Relaxed structures: Cr3Hf2Ta3C8

In Cr3Hf2Ta3C8, every Cr atom was replaced by V, Nb, Mo or W. Each began in the structure of Cr3Hf2Ta3C8, and the atoms and the lattice relaxed within its symmetry.

Cr3Hf2Ta3C8 (P2/m), spin-polarized, relaxed in r2SCAN (doubtful):
{"group": "P2/m", "cell": {"a": 5.438, "b": 3.163, "c": 10.148, "beta": 100.34}, "sites": [["C", "2m", 0.1189, 0, 0.8774], ["C", "2m", 0.3777, 0, 0.6147], ["C", "2n", 0.1353, 0.5, 0.3847], ["C", "2n", 0.3687, 0.5, 0.1252], ["Cr", "1b", 0, 0.5, 0], ["Cr", "1c", 0, 0, 0.5], ["Cr", "1h", 0.5, 0.5, 0.5], ["Hf", "2n", 0.2437, 0.5, 0.741], ["Ta", "1d", 0.5, 0, 0], ["Ta", "2m", 0.2537, 0, 0.2584]]}

V3Hf2Ta3C8 (P2/m), relaxed in r2SCAN:
{"group": "P2/m", "cell": {"a": 5.393, "b": 3.117, "c": 10.272, "beta": 100.13}, "sites": [["C", "2m", 0.1172, 0, 0.8797], ["C", "2m", 0.376, 0, 0.6144], ["C", "2n", 0.1332, 0.5, 0.3843], ["C", "2n", 0.3662, 0.5, 0.124], ["Hf", "2n", 0.2464, 0.5, 0.7446], ["Ta", "1d", 0.5, 0, 0], ["Ta", "2m", 0.2513, 0, 0.255], ["V", "1b", 0, 0.5, 0], ["V", "1c", 0, 0, 0.5], ["V", "1h", 0.5, 0.5, 0.5]]}

Nb3Hf2Ta3C8 (P2/m), relaxed in r2SCAN:
{"group": "P2/m", "cell": {"a": 5.522, "b": 3.188, "c": 10.58, "beta": 100.12}, "sites": [["C", "2m", 0.1234, 0, 0.8769], ["C", "2m", 0.3795, 0, 0.6238], ["C", "2n", 0.1294, 0.5, 0.3742], ["C", "2n", 0.3726, 0.5, 0.124], ["Hf", "2n", 0.2497, 0.5, 0.7496], ["Nb", "1b", 0, 0.5, 0], ["Nb", "1c", 0, 0, 0.5], ["Nb", "1h", 0.5, 0.5, 0.5], ["Ta", "1d", 0.5, 0, 0], ["Ta", "2m", 0.2498, 0, 0.25]]}

Mo3Hf2Ta3C8 (P2/m), unstable to distortion according to a learned potential, relaxed in r2SCAN:
{"group": "P2/m", "cell": {"a": 5.478, "b": 3.154, "c": 10.435, "beta": 100.07}, "sites": [["C", "2m", 0.1227, 0, 0.8763], ["C", "2m", 0.3795, 0, 0.6211], ["C", "2n", 0.1314, 0.5, 0.3769], ["C", "2n", 0.3733, 0.5, 0.1252], ["Hf", "2n", 0.2479, 0.5, 0.7472], ["Mo", "1b", 0, 0.5, 0], ["Mo", "1c", 0, 0, 0.5], ["Mo", "1h", 0.5, 0.5, 0.5], ["Ta", "1d", 0.5, 0, 0], ["Ta", "2m", 0.248, 0, 0.2485]]}

W3Hf2Ta3C8 (P2/m), unstable to distortion according to a learned potential, relaxed in r2SCAN:
{"group": "P2/m", "cell": {"a": 5.472, "b": 3.154, "c": 10.435, "beta": 100.1}, "sites": [["C", "2m", 0.1212, 0, 0.8775], ["C", "2m", 0.3778, 0, 0.6197], ["C", "2n", 0.1307, 0.5, 0.3791], ["C", "2n", 0.3708, 0.5, 0.1247], ["Hf", "2n", 0.2486, 0.5, 0.748], ["Ta", "1d", 0.5, 0, 0], ["Ta", "2m", 0.2487, 0, 0.2493], ["W", "1b", 0, 0.5, 0], ["W", "1c", 0, 0, 0.5], ["W", "1h", 0.5, 0.5, 0.5]]}

W3Hf2Ta3C8 (P2/m), held on the lattice of Cr3Hf2Ta3C8, relaxed in PBEsol:
{"group": "P2/m", "cell": {"a": 5.363, "b": 3.121, "c": 10.014, "beta": 100.18}, "sites": [["C", "2m", 0.121, 0, 0.8775], ["C", "2m", 0.3766, 0, 0.6197], ["C", "2n", 0.1298, 0.5, 0.3792], ["C", "2n", 0.3705, 0.5, 0.1246], ["Hf", "2n", 0.249, 0.5, 0.7487], ["Ta", "1d", 0.5, 0, 0], ["Ta", "2m", 0.2497, 0, 0.2505], ["W", "1b", 0, 0.5, 0], ["W", "1c", 0, 0, 0.5], ["W", "1h", 0.5, 0.5, 0.5]]}

W3Hf2Ta3C8 (P2/m), held on the lattice of Cr3Hf2Ta3C8, relaxed in r2SCAN:
{"group": "P2/m", "cell": {"a": 5.438, "b": 3.163, "c": 10.149, "beta": 100.34}, "sites": [["C", "2m", 0.1212, 0, 0.8773], ["C", "2m", 0.3774, 0, 0.6197], ["C", "2n", 0.1305, 0.5, 0.3791], ["C", "2n", 0.3709, 0.5, 0.1247], ["Hf", "2n", 0.2486, 0.5, 0.7482], ["Ta", "1d", 0.5, 0, 0], ["Ta", "2m", 0.2491, 0, 0.2498], ["W", "1b", 0, 0.5, 0], ["W", "1c", 0, 0, 0.5], ["W", "1h", 0.5, 0.5, 0.5]]}
